Relaxed structures: SnS2

In a sheet of SnS2, every S atom was replaced by O or Se. Each began in the structure of SnS2, and the atoms and the in-plane lattice relaxed within its symmetry.

A sheet of SnO2, relaxed in PBE (GPAW):
3
Lattice="3.2192 0 0 -1.6096 2.7879 0 0 0 15.4612" pbc="T T F"
O 1.61 0.929 6.722
Sn 0 0 7.731
O 0 1.859 8.739
